Relaxed structures: CdZnSeTe

In CdZnSeTe, one Zn atom in 8 was replaced by Cu, Ga or In. All runs used one cell of 32 atoms, in which the atoms and the lattice relaxed.

CdZnSeTe (Pmn21), relaxed in r2SCAN:
{"group": "Pmn2_1", "cell": {"a": 4.289, "b": 8.769, "c": 6.041}, "sites": [["Cd", "2a", 0, 0.6476, 0.9784], ["Se", "2a", 0, 0.8989, 0.7329], ["Te", "2a", 0, 0.3576, 0.7758], ["Zn", "2a", 0, 0.1044, 0.0129]]}

CdZnSeTe (Pmn21), relaxed in PBEsol:
{"group": "Pmn2_1", "cell": {"a": 4.253, "b": 8.677, "c": 6.003}, "sites": [["Cd", "2a", 0, 0.6474, 0.9787], ["Se", "2a", 0, 0.8985, 0.7329], ["Te", "2a", 0, 0.358, 0.7749], ["Zn", "2a", 0, 0.1047, 0.0135]]}

CdZnSeTe (Pmn21), relaxed in r2SCAN+D3(BJ)-ATM:
{"group": "Pmn2_1", "cell": {"a": 4.267, "b": 8.734, "c": 6.011}, "sites": [["Cd", "2a", 0, 0.6477, 0.9775], ["Se", "2a", 0, 0.8992, 0.7328], ["Te", "2a", 0, 0.3575, 0.7762], ["Zn", "2a", 0, 0.1044, 0.0135]]}

CdZnSeTe (Pmn21), relaxed in HSE06:
{"group": "Pmn2_1", "cell": {"a": 4.308, "b": 8.777, "c": 6.075}, "sites": [["Cd", "2a", 0, 0.6465, 0.9798], ["Se", "2a", 0, 0.8972, 0.734], ["Te", "2a", 0, 0.3582, 0.7735], ["Zn", "2a", 0, 0.1048, 0.0127]]}

Cu substituting for Zn in CdZnSeTe (Pmn21), 1 in 8, relaxed in r2SCAN:
32
Lattice="-8.5071 -0.0016 -6.0545 8.5071 -0.0016 -6.0545 0 -8.7391 -6.0567" pbc="T T T"
Zn -2.092 -7.833 -15.046
Zn 2.092 -7.833 -15.046
Se -4.239 -7.86 -13.724
Se 0 -7.907 -13.708
Se 4.239 -7.86 -13.724
Te 0 -3.139 -13.468
Cd 0 -5.704 -12.27
Cd -4.25 -5.661 -12.248
Cd 4.25 -5.661 -12.248
Zn 0 -0.916 -12.03
Se -2.124 -0.888 -10.696
Se 2.124 -0.888 -10.696
Te -6.394 -5.611 -10.447
Te -2.119 -5.619 -10.432
Te 2.119 -5.619 -10.432
Te 6.394 -5.611 -10.447
Cd -6.38 -3.06 -9.244
Cd -2.093 -3.082 -9.205
Cd 2.093 -3.082 -9.205
Cd 6.38 -3.06 -9.244
Zn -2.142 -7.859 -9.014
Zn 2.142 -7.859 -9.014
Se 0 -7.863 -7.682
Te -4.251 -3.123 -7.412
Te 0 -3.056 -7.359
Te 4.251 -3.123 -7.412
Cd 0 -5.631 -6.246
Zn -4.23 -0.91 -5.948
Cu 0 -0.896 -5.937
Zn 4.23 -0.91 -5.948
Se -2.104 -0.88 -4.667
Se 2.104 -0.88 -4.667

Cu substituting for Zn in CdZnSeTe (Pmn21), 1 in 8, relaxed in PBEsol:
32
Lattice="-8.429 -0.0018 -6.0176 8.429 -0.0018 -6.0176 0 -8.6449 -6.0201" pbc="T T T"
Zn -2.071 -7.745 -14.951
Zn 2.071 -7.745 -14.951
Se -4.2 -7.773 -13.639
Se 0 -7.829 -13.614
Se 4.2 -7.773 -13.639
Te 0 -3.108 -13.393
Cd -4.212 -5.598 -12.171
Cd 0 -5.64 -12.2
Cd 4.212 -5.598 -12.171
Zn 0 -0.908 -11.953
Se -2.106 -0.882 -10.629
Se 2.106 -0.882 -10.629
Te -2.097 -5.557 -10.375
Te 2.097 -5.557 -10.375
Te -6.338 -5.547 -10.388
Te 6.338 -5.547 -10.388
Cd -6.319 -3.027 -9.187
Cd 6.319 -3.027 -9.187
Cd -2.069 -3.055 -9.148
Cd 2.069 -3.055 -9.148
Zn -2.123 -7.774 -8.958
Zn 2.123 -7.774 -8.958
Se 0 -7.774 -7.635
Te -4.21 -3.092 -7.372
Te 4.21 -3.092 -7.372
Te 0 -3.016 -7.312
Cd 0 -5.565 -6.212
Zn -4.188 -0.904 -5.907
Cu 0 -0.887 -5.899
Zn 4.188 -0.904 -5.907
Se -2.072 -0.874 -4.644
Se 2.072 -0.874 -4.644

Cu substituting for Zn in CdZnSeTe (Pmn21), 1 in 8, relaxed in r2SCAN+D3(BJ)-ATM:
32
Lattice="-8.4603 -0.0015 -6.025 8.4603 -0.0015 -6.025 0 -8.7051 -6.0271" pbc="T T T"
Zn -2.08 -7.801 -14.969
Zn 2.08 -7.801 -14.969
Se -4.216 -7.832 -13.657
Se 4.216 -7.832 -13.657
Se 0 -7.88 -13.638
Te 0 -3.127 -13.4
Cd 0 -5.682 -12.216
Cd -4.226 -5.64 -12.193
Cd 4.226 -5.64 -12.193
Zn 0 -0.914 -11.969
Se -2.112 -0.881 -10.643
Se 2.112 -0.881 -10.643
Te -6.36 -5.59 -10.394
Te -2.107 -5.596 -10.378
Te 2.107 -5.596 -10.378
Te 6.36 -5.59 -10.394
Cd -2.08 -3.069 -9.164
Cd 2.08 -3.069 -9.164
Cd -6.345 -3.046 -9.207
Cd 6.345 -3.046 -9.207
Zn -2.13 -7.827 -8.968
Zn 2.13 -7.827 -8.968
Se 0 -7.837 -7.645
Te -4.229 -3.111 -7.374
Te 4.229 -3.111 -7.374
Te 0 -3.044 -7.318
Cd 0 -5.612 -6.224
Zn -4.209 -0.907 -5.917
Cu 0 -0.893 -5.902
Zn 4.209 -0.907 -5.917
Se -2.092 -0.873 -4.646
Se 2.092 -0.873 -4.646

Cu substituting for Zn in CdZnSeTe (Pmn21), 1 in 8, relaxed in HSE06:
32
Lattice="-8.4894 0 -6.1275 8.4894 0 -6.1275 0 -8.7438 -6.1275" pbc="T T T"
Zn -2.08 -7.829 -15.225
Zn 2.08 -7.829 -15.225
Se 0 -7.894 -13.871
Se -4.226 -7.849 -13.874
Se 4.226 -7.849 -13.874
Te 0 -3.147 -13.641
Cd -4.241 -5.651 -12.397
Cd 0 -5.704 -12.423
Cd 4.241 -5.651 -12.397
Zn 0 -0.913 -12.176
Se -2.118 -0.898 -10.816
Se 2.118 -0.898 -10.816
Te -6.378 -5.605 -10.583
Te -2.113 -5.618 -10.569
Te 2.113 -5.618 -10.569
Te 6.378 -5.605 -10.583
Cd -6.361 -3.063 -9.357
Cd 6.361 -3.063 -9.357
Cd -2.084 -3.095 -9.323
Cd 2.084 -3.095 -9.323
Zn -2.145 -7.867 -9.116
Zn 2.145 -7.867 -9.116
Se 0 -7.854 -7.762
Te -4.237 -3.128 -7.509
Te 0 -3.066 -7.462
Te 4.237 -3.128 -7.509
Cd 0 -5.625 -6.321
Zn -4.218 -0.906 -6.013
Cu 0 -0.903 -6.006
Zn 4.218 -0.906 -6.013
Se -2.11 -0.89 -4.7
Se 2.11 -0.89 -4.7

Ga substituting for Zn in CdZnSeTe (Pmn21), 1 in 8, relaxed in r2SCAN:
32
Lattice="-8.6938 -0.0007 -6.0398 8.6938 -0.0007 -6.0398 0 -8.7632 -6.0407" pbc="T T T"
Zn -2.189 -7.843 -15.037
Zn 2.189 -7.843 -15.037
Se -4.34 -7.869 -13.692
Se 0 -7.856 -13.732
Se 4.34 -7.869 -13.692
Te 0 -3.127 -13.483
Cd -4.336 -5.678 -12.193
Cd 0 -5.654 -12.218
Cd 4.336 -5.678 -12.193
Zn 0 -0.914 -12.022
Se -2.123 -0.894 -10.675
Se 2.123 -0.894 -10.675
Te -6.522 -5.632 -10.441
Te -2.162 -5.629 -10.43
Te 2.162 -5.629 -10.43
Te 6.522 -5.632 -10.441
Cd -6.485 -3.108 -9.174
Cd -2.183 -3.091 -9.182
Cd 2.183 -3.091 -9.182
Cd 6.485 -3.108 -9.174
Zn -2.208 -7.839 -8.978
Zn 2.208 -7.839 -8.978
Se 0 -7.89 -7.698
Te -4.335 -3.138 -7.389
Te 0 -3.146 -7.409
Te 4.335 -3.138 -7.389
Cd 0 -5.709 -6.178
Zn -4.444 -0.911 -5.955
Zn 4.444 -0.911 -5.955
Ga 0 -0.887 -5.85
Se -2.342 -0.894 -4.601
Se 2.342 -0.894 -4.601

Ga substituting for Zn in CdZnSeTe (Pmn21), 1 in 8, relaxed in PBEsol:
32
Lattice="-8.6161 -0.0026 -6.0075 8.6161 -0.0026 -6.0075 0 -8.6754 -6.0113" pbc="T T T"
Zn -2.171 -7.762 -14.955
Zn 2.171 -7.762 -14.955
Se 0 -7.778 -13.662
Se -4.303 -7.79 -13.623
Se 4.303 -7.79 -13.623
Te 0 -3.104 -13.409
Cd 0 -5.603 -12.152
Cd -4.3 -5.623 -12.129
Cd 4.3 -5.623 -12.129
Zn 0 -0.914 -11.948
Se -2.109 -0.888 -10.617
Se 2.109 -0.888 -10.617
Te -6.463 -5.568 -10.39
Te -2.144 -5.571 -10.383
Te 2.144 -5.571 -10.383
Te 6.463 -5.568 -10.39
Cd -6.431 -3.076 -9.12
Cd -2.169 -3.064 -9.139
Cd 2.169 -3.064 -9.139
Cd 6.431 -3.076 -9.12
Zn -2.18 -7.755 -8.925
Zn 2.18 -7.755 -8.925
Se 0 -7.809 -7.653
Te -4.295 -3.111 -7.354
Te 0 -3.135 -7.39
Te 4.295 -3.111 -7.354
Cd 0 -5.653 -6.138
Zn -4.397 -0.906 -5.92
Zn 4.397 -0.906 -5.92
Ga 0 -0.901 -5.833
Se -2.302 -0.886 -4.579
Se 2.302 -0.886 -4.579

Ga substituting for Zn in CdZnSeTe (Pmn21), 1 in 8, relaxed in r2SCAN+D3(BJ)-ATM:
32
Lattice="-8.6536 -0.001 -6.0075 8.6536 -0.001 -6.0075 0 -8.7287 -6.0089" pbc="T T T"
Zn -2.179 -7.814 -14.951
Zn 2.179 -7.814 -14.951
Se 0 -7.831 -13.658
Se -4.32 -7.84 -13.621
Se 4.32 -7.84 -13.621
Te 0 -3.115 -13.412
Cd 0 -5.633 -12.16
Cd -4.316 -5.657 -12.13
Cd 4.316 -5.657 -12.13
Zn 0 -0.913 -11.955
Se -2.11 -0.888 -10.619
Se 2.11 -0.888 -10.619
Te -6.493 -5.613 -10.384
Te -2.15 -5.606 -10.372
Te 2.15 -5.606 -10.372
Te 6.493 -5.613 -10.384
Cd -6.456 -3.095 -9.133
Cd -2.172 -3.077 -9.135
Cd 2.172 -3.077 -9.135
Cd 6.456 -3.095 -9.133
Zn -2.195 -7.806 -8.926
Zn 2.195 -7.806 -8.926
Se 0 -7.863 -7.66
Te 0 -3.131 -7.364
Te -4.317 -3.127 -7.348
Te 4.317 -3.127 -7.348
Cd 0 -5.687 -6.151
Zn -4.43 -0.908 -5.924
Zn 4.43 -0.908 -5.924
Ga 0 -0.884 -5.809
Se -2.335 -0.888 -4.579
Se 2.335 -0.888 -4.579

Ga substituting for Zn in CdZnSeTe (Pmn21), 1 in 8, relaxed in HSE06:
32
Lattice="-8.7155 -0.0002 -6.0831 8.7155 -0.0002 -6.0831 0 -8.7771 -6.0833" pbc="T T T"
Zn -2.198 -7.849 -15.147
Zn 2.198 -7.849 -15.147
Se -4.353 -7.87 -13.782
Se 0 -7.857 -13.818
Se 4.353 -7.87 -13.782
Te 0 -3.139 -13.581
Cd -4.35 -5.675 -12.279
Cd 0 -5.654 -12.292
Cd 4.35 -5.675 -12.279
Zn 0 -0.919 -12.1
Se -2.14 -0.907 -10.743
Se 2.14 -0.907 -10.743
Te -6.536 -5.631 -10.525
Te -2.172 -5.634 -10.518
Te 2.172 -5.634 -10.518
Te 6.536 -5.631 -10.525
Cd -6.506 -3.12 -9.227
Cd -2.192 -3.107 -9.249
Cd 2.192 -3.107 -9.249
Cd 6.506 -3.12 -9.227
Zn -2.206 -7.847 -9.038
Zn 2.206 -7.847 -9.038
Se 0 -7.885 -7.732
Te 0 -3.16 -7.484
Te -4.345 -3.146 -7.456
Te 4.345 -3.146 -7.456
Cd 0 -5.703 -6.206
Zn -4.432 -0.916 -5.994
Zn 4.432 -0.916 -5.994
Ga 0 -0.903 -5.927
Se -2.307 -0.908 -4.633
Se 2.307 -0.908 -4.633

In substituting for Zn in CdZnSeTe (Pmn21), 1 in 8, relaxed in r2SCAN:
32
Lattice="-8.7409 0.0023 -6.0716 8.7409 0.0023 -6.0716 0 -8.7743 -6.0683" pbc="T T T"
Zn -2.204 -7.831 -15.14
Zn 2.204 -7.831 -15.14
Se 0 -7.78 -13.878
Se -4.345 -7.861 -13.751
Se 4.345 -7.861 -13.751
Te 0 -3.118 -13.566
Cd 0 -5.636 -12.285
Cd -4.349 -5.674 -12.246
Cd 4.349 -5.674 -12.246
Zn 0 -0.905 -12.095
Se -2.116 -0.892 -10.737
Se 2.116 -0.892 -10.737
Te -6.554 -5.632 -10.52
Te -2.169 -5.644 -10.491
Te 2.169 -5.644 -10.491
Te 6.554 -5.632 -10.52
Cd -6.498 -3.141 -9.188
Cd -2.209 -3.099 -9.248
Cd 2.209 -3.099 -9.248
Cd 6.498 -3.141 -9.188
Zn -2.25 -7.835 -9.001
Zn 2.25 -7.835 -9.001
Se 0 -7.911 -7.754
Te 0 -3.22 -7.512
Te -4.34 -3.141 -7.417
Te 4.34 -3.141 -7.417
Cd 0 -5.741 -6.217
Zn -4.511 -0.903 -5.996
Zn 4.511 -0.903 -5.996
In 0 -0.868 -5.802
Se -2.49 -0.91 -4.545
Se 2.49 -0.91 -4.545

In substituting for Zn in CdZnSeTe (Pmn21), 1 in 8, relaxed in PBEsol:
32
Lattice="-8.6612 -0.0009 -6.0373 8.6612 -0.0009 -6.0373 0 -8.6906 -6.0386" pbc="T T T"
Zn -2.189 -7.756 -15.052
Zn 2.189 -7.756 -15.052
Se 0 -7.708 -13.801
Se -4.311 -7.787 -13.68
Se 4.311 -7.787 -13.68
Te 0 -3.098 -13.486
Cd -4.314 -5.625 -12.18
Cd 0 -5.589 -12.214
Cd 4.314 -5.625 -12.18
Zn 0 -0.909 -12.015
Se -2.103 -0.887 -10.674
Se 2.103 -0.887 -10.674
Te -6.494 -5.571 -10.462
Te 6.494 -5.571 -10.462
Te -2.152 -5.589 -10.442
Te 2.152 -5.589 -10.442
Cd -2.198 -3.075 -9.205
Cd 2.198 -3.075 -9.205
Cd -6.443 -3.11 -9.132
Cd 6.443 -3.11 -9.132
Zn -2.215 -7.754 -8.947
Zn 2.215 -7.754 -8.947
Se 0 -7.834 -7.705
Te 0 -3.221 -7.498
Te -4.299 -3.115 -7.38
Te 4.299 -3.115 -7.38
Cd 0 -5.691 -6.171
Zn -4.461 -0.897 -5.96
Zn 4.461 -0.897 -5.96
In 0 -0.898 -5.799
Se -2.444 -0.9 -4.522
Se 2.444 -0.9 -4.522

In substituting for Zn in CdZnSeTe (Pmn21), 1 in 8, relaxed in r2SCAN+D3(BJ)-ATM:
32
Lattice="-8.7046 0.003 -6.0371 8.7046 0.003 -6.0371 0 -8.7369 -6.0327" pbc="T T T"
Zn -2.195 -7.799 -15.047
Zn 2.195 -7.799 -15.047
Se 0 -7.752 -13.797
Se -4.326 -7.828 -13.675
Se 4.326 -7.828 -13.675
Te 0 -3.102 -13.492
Cd -4.33 -5.65 -12.176
Cd 4.33 -5.65 -12.176
Cd 0 -5.61 -12.221
Zn 0 -0.9 -12.026
Se -2.103 -0.885 -10.678
Se 2.103 -0.885 -10.678
Te -6.529 -5.611 -10.459
Te 6.529 -5.611 -10.459
Te -2.158 -5.618 -10.428
Te 2.158 -5.618 -10.428
Cd -2.197 -3.082 -9.195
Cd 2.197 -3.082 -9.195
Cd -6.47 -3.128 -9.144
Cd 6.47 -3.128 -9.144
Zn -2.239 -7.8 -8.946
Zn 2.239 -7.8 -8.946
Se 0 -7.881 -7.715
Te 0 -3.196 -7.459
Te -4.324 -3.128 -7.374
Te 4.324 -3.128 -7.374
Cd 0 -5.714 -6.19
Zn -4.5 -0.899 -5.964
Zn 4.5 -0.899 -5.964
In 0 -0.856 -5.749
Se -2.491 -0.905 -4.52
Se 2.491 -0.905 -4.52

In substituting for Zn in CdZnSeTe (Pmn21), 1 in 8, relaxed in HSE06:
32
Lattice="-8.7585 0.0024 -6.1125 8.7585 0.0024 -6.1125 0 -8.7958 -6.109" pbc="T T T"
Zn -2.214 -7.844 -15.242
Zn 2.214 -7.844 -15.242
Se 0 -7.784 -13.956
Se -4.359 -7.872 -13.836
Se 4.359 -7.872 -13.836
Te 0 -3.131 -13.659
Cd 0 -5.638 -12.354
Cd -4.364 -5.678 -12.33
Cd 4.364 -5.678 -12.33
Zn 0 -0.914 -12.167
Se -2.134 -0.906 -10.798
Se 2.134 -0.906 -10.798
Te -2.18 -5.653 -10.576
Te 2.18 -5.653 -10.576
Te -6.564 -5.636 -10.595
Te 6.564 -5.636 -10.595
Cd -2.219 -3.119 -9.312
Cd 2.219 -3.119 -9.312
Cd -6.517 -3.152 -9.242
Cd 6.517 -3.152 -9.242
Zn -2.242 -7.848 -9.058
Zn 2.242 -7.848 -9.058
Se 0 -7.913 -7.779
Te 0 -3.248 -7.587
Te -4.35 -3.151 -7.482
Te 4.35 -3.151 -7.482
Cd 0 -5.744 -6.237
Zn -4.495 -0.91 -6.03
Zn 4.495 -0.91 -6.03
In 0 -0.895 -5.9
Se -2.443 -0.92 -4.577
Se 2.443 -0.92 -4.577
